Relaxed structures: TiTa2Nb5

In TiTa2Nb5, one Ti atom in 4 was replaced by V or Zr. All runs used one cell of 32 atoms, in which the atoms and the lattice relaxed.

TiTa2Nb5 (I4/mmm), relaxed in r2SCAN:
{"group": "I4/mmm", "cell": {"a": 4.666, "c": 13.162}, "sites": [["Nb", "2b", 0, 0, 0.5], ["Nb", "8g", 0, 0.5, 0.1252], ["Ta", "4e", 0, 0, 0.2472], ["Ti", "2a", 0, 0, 0]]}

TiTa2Nb5 (I4/mmm), relaxed in PBEsol:
{"group": "I4/mmm", "cell": {"a": 4.626, "c": 13.025}, "sites": [["Nb", "2b", 0, 0, 0.5], ["Nb", "8g", 0, 0.5, 0.1249], ["Ta", "4e", 0, 0, 0.2474], ["Ti", "2a", 0, 0, 0]]}

TiTa2Nb5 (I4/mmm), relaxed in HSE06:
{"group": "I4/mmm", "cell": {"a": 4.654, "c": 13.155}, "sites": [["Nb", "2b", 0, 0, 0.5], ["Nb", "8g", 0, 0.5, 0.1249], ["Ta", "4e", 0, 0, 0.2463], ["Ti", "2a", 0, 0, 0]]}

V substituting for Ti in TiTa2Nb5 (I4/mmm), 1 in 4, relaxed in r2SCAN:
{"group": "I4/mmm", "cell": {"a": 6.586, "c": 26.27}, "sites": [["Nb", "4c", 0, 0.5, 0], ["Nb", "4e", 0, 0, 0.2501], ["Nb", "16m", 0.2456, 0.2456, 0.0613], ["Nb", "16m", 0.2492, 0.2492, 0.3129], ["Ta", "4e", 0, 0, 0.1241], ["Ta", "4e", 0, 0, 0.3776], ["Ta", "8g", 0, 0.5, 0.126], ["Ti", "2b", 0, 0, 0.5], ["Ti", "4d", 0, 0.5, 0.25], ["V", "2a", 0, 0, 0]]}

V substituting for Ti in TiTa2Nb5 (I4/mmm), 1 in 4, relaxed in PBEsol:
{"group": "I4/mmm", "cell": {"a": 6.528, "c": 26.015}, "sites": [["Nb", "4c", 0, 0.5, 0], ["Nb", "4e", 0, 0, 0.2502], ["Nb", "16m", 0.246, 0.246, 0.0613], ["Nb", "16m", 0.2493, 0.2493, 0.3128], ["Ta", "4e", 0, 0, 0.1241], ["Ta", "4e", 0, 0, 0.3775], ["Ta", "8g", 0, 0.5, 0.126], ["Ti", "2b", 0, 0, 0.5], ["Ti", "4d", 0, 0.5, 0.25], ["V", "2a", 0, 0, 0]]}

V substituting for Ti in TiTa2Nb5 (I4/mmm), 1 in 4, relaxed in HSE06:
{"group": "I4/mmm", "cell": {"a": 6.573, "c": 26.221}, "sites": [["Nb", "4c", 0, 0.5, 0], ["Nb", "4e", 0, 0, 0.2501], ["Nb", "16m", 0.2441, 0.2441, 0.0607], ["Nb", "16m", 0.2484, 0.2484, 0.3129], ["Ta", "4e", 0, 0, 0.1241], ["Ta", "4e", 0, 0, 0.3784], ["Ta", "8g", 0, 0.5, 0.1264], ["Ti", "2b", 0, 0, 0.5], ["Ti", "4d", 0, 0.5, 0.25], ["V", "2a", 0, 0, 0]]}

Zr substituting for Ti in TiTa2Nb5 (I4/mmm), 1 in 4, relaxed in r2SCAN:
{"group": "I4/mmm", "cell": {"a": 6.615, "c": 26.43}, "sites": [["Nb", "4c", 0, 0.5, 0], ["Nb", "4e", 0, 0, 0.2498], ["Nb", "16m", 0.2468, 0.2468, 0.4359], ["Nb", "16m", 0.2498, 0.2498, 0.1879], ["Ta", "4e", 0, 0, 0.1252], ["Ta", "4e", 0, 0, 0.3755], ["Ta", "8g", 0, 0.5, 0.1269], ["Ti", "2b", 0, 0, 0.5], ["Ti", "4d", 0, 0.5, 0.25], ["Zr", "2a", 0, 0, 0]]}

Zr substituting for Ti in TiTa2Nb5 (I4/mmm), 1 in 4, relaxed in PBEsol:
{"group": "I4/mmm", "cell": {"a": 6.558, "c": 26.148}, "sites": [["Nb", "4c", 0, 0.5, 0], ["Nb", "4e", 0, 0, 0.2499], ["Nb", "16m", 0.2471, 0.2471, 0.4362], ["Nb", "16m", 0.2498, 0.2498, 0.188], ["Ta", "4e", 0, 0, 0.1253], ["Ta", "4e", 0, 0, 0.3754], ["Ta", "8g", 0, 0.5, 0.1267], ["Ti", "2b", 0, 0, 0.5], ["Ti", "4d", 0, 0.5, 0.25], ["Zr", "2a", 0, 0, 0]]}

Zr substituting for Ti in TiTa2Nb5 (I4/mmm), 1 in 4, relaxed in HSE06:
{"group": "I4/mmm", "cell": {"a": 6.6, "c": 26.387}, "sites": [["Nb", "4c", 0, 0.5, 0], ["Nb", "4e", 0, 0, 0.2497], ["Nb", "16m", 0.2462, 0.2462, 0.436], ["Nb", "16m", 0.2494, 0.2494, 0.1881], ["Ta", "4e", 0, 0, 0.1251], ["Ta", "4e", 0, 0, 0.3759], ["Ta", "8g", 0, 0.5, 0.1274], ["Ti", "2b", 0, 0, 0.5], ["Ti", "4d", 0, 0.5, 0.25], ["Zr", "2a", 0, 0, 0]]}
